Relaxed structures: Cd

In pure Cd, every Cd atom was replaced by Mg, Zn or Ag. Each began in the structure of Cd, and the atoms and the lattice relaxed within its symmetry.

Cd (P63/mmc), relaxed in PBE+D3 (VASP):
{"group": "P6_3/mmc", "cell": {"a": 2.992, "c": 5.61}, "sites": [["Cd", "2c", "1/3", "2/3", 0.25]]}

Cd (P63/mmc), relaxed in WC (SIESTA):
{"group": "P6_3/mmc", "cell": {"a": 2.971, "c": 5.368}, "sites": [["Cd", "2c", "1/3", "2/3", 0.25]]}

Zn (P63/mmc), relaxed in PBE+D3 (VASP):
{"group": "P6_3/mmc", "cell": {"a": 2.621, "c": 4.786}, "sites": [["Zn", "2c", "1/3", "2/3", 0.25]]}

Zn (P63/mmc), relaxed in WC (SIESTA):
{"group": "P6_3/mmc", "cell": {"a": 2.584, "c": 4.658}, "sites": [["Zn", "2c", "1/3", "2/3", 0.25]]}

Ag (P63/mmc), relaxed in PBE+D3 (VASP):
{"group": "P6_3/mmc", "cell": {"a": 2.866, "c": 4.752}, "sites": [["Ag", "2c", "1/3", "2/3", 0.25]]}
